Computed properties of U3As4 (I-43d)

The starting structure is Materials Project mp-606.

We optimised the atoms and lattice with plane-wave PBEsol in our DFT code, keeping the symmetry. We then ran the hybrid HSE06 (our DFT code) on the result. For comparison we relaxed it with the machine-learned potential PET-OMat-S.

Computing times, on virtual CPUs of a shared AMD EPYC server
Method | k-points | One run
PBEsol (our DFT code) | 6×6×6 | 2.3 min on 2 CPUs
r2SCAN (VASP) | 6×6×6 | not given
MS0 (VASP) | 6×6×6 | not given
HSE06 (our DFT code) | 6×6×6 | 5.6 min on 16 CPUs
HSEsol (our DFT code) | 6×6×6 | 5.7 min on 16 CPUs
PET-OMat-S | n/a | under 1 s on 1 CPU
One run is the wall time to compute the 14-atom cell from scratch, at fixed geometry with those k-points, plus any analysis of its bands, orbitals and charges, which differs between methods.

In compounds of U, Np and Pu the orbital moment opposes the spin and is usually the larger, so a spin moment doesn't compare with a measured moment. Several 5f metals to which DFT gives moments, such as δ-Pu and UAl2, really have no magnetic order. Spin-orbit coupling is left out of the properties listed below, though it is strong in a 5f shell. PBEsol: Without a Hubbard U, the 5f levels lie too near the Fermi level, and PBEsol's volumes for magnetic 5f compounds are typically 4 to 5% below the measured ones. HSE06: A partly filled 5f shell can settle in one of several states, which need not be the lowest, nor the same in every cell. HSE06 tends to make a metal's bands too wide and its moments too large, so a GGA is often nearer to measurement. The spins were started parallel, and another order may lie lower.

Cubic, I-43d (No. 220), with a = 8.365 Å
As 16c (0.080, 0.080, 0.080)
U 12a (0, 1/4, 0.375)

Formation energy (eV/atom): PBEsol gives −0.674, PET-OMat-S gives −0.749
Spin moment per atom (μB): PBEsol gives 0.84, HSE06 gives 0.86
Volume per atom (Å³): PBEsol gives 20.91, PET-OMat-S gives 21.88
Bulk modulus (GPa): PET-OMat-S gives 97

It has no band gap in PBEsol, and the states at the Fermi level are mainly U f. It has none in HSE06 or HSEsol either. r2SCAN in the program VASP disagrees on the formation energy, giving −1.096 eV/atom.

At 0 K, PET-OMat-S finds no imaginary vibration at the zone centre.